Tetragonal PdSn5Sb4 from first principles

PdSn5Sb4 was built from AuSn5Sb4 (I4/mmm) by replacing Au by Pd.

r2SCAN: meta-GGA DFT (VASP), gave the structure
PBEsol: plane-wave DFT (VASP), relaxed for itself
PET-OMat-S: machine-learned potential, relaxed for itself

Computing times, on virtual CPUs of a shared Intel Xeon server
Method | k-points | One run
r2SCAN (VASP) | 7×7×7 | 3 min on 12 CPUs
PBEsol (VASP) | 7×7×7 | 3.5 min on 2 CPUs
PET-OMat-S | n/a | under 1 s on 1 CPU
One run is the wall time to compute the 10-atom cell from scratch, at fixed geometry with those k-points, plus any analysis of its bands, orbitals and charges, which differs between methods.

A machine-learned potential finds that this structure, once disturbed, distorts and gains at least 27 meV per atom. The density of states is a broadened average over interpolated bands, and can be 20% or more from the value at the Fermi level itself. The k-mesh alone can make changes of about 3% in the density of states, so its trend here is hardly resolved.

The crystal is tetragonal (I4/mmm). Its primitive cell in extended XYZ format, in Å:
10
Lattice="0 -4.2437 0 -4.2437 0 0 2.1218 -2.1218 -15.0946" pbc="T T T"
Sn -2.122 -2.122 0
Sn -2.122 -2.122 -12.403
Sn 0 -4.244 -2.691
Sn -2.122 -2.122 -6.102
Sn 0 -4.244 -8.993
Sb -2.122 -2.122 -9.188
Sb 0 -4.244 -5.906
Sb -2.122 -2.122 -3.084
Sb 0 -4.244 -12.011
Pd 0 0 0

At 0 K, PET-OMat-S finds it unstable, with imaginary vibration at the zone centre (down to 29i cm⁻¹). In r2SCAN it is unstable against its elements.

Method | Formation energy (eV/atom) | Volume per atom (Å³) | Density of states at E_F (states/eV per atom)
r2SCAN | 0.032 | 27.18 | 0.51
PBEsol | −0.035 | 26.45 | 0.57
PET-OMat-S | −0.014 | 27.93 | n/a

It has no band gap in r2SCAN, and the states at the Fermi level are mainly Sb p and Sn p.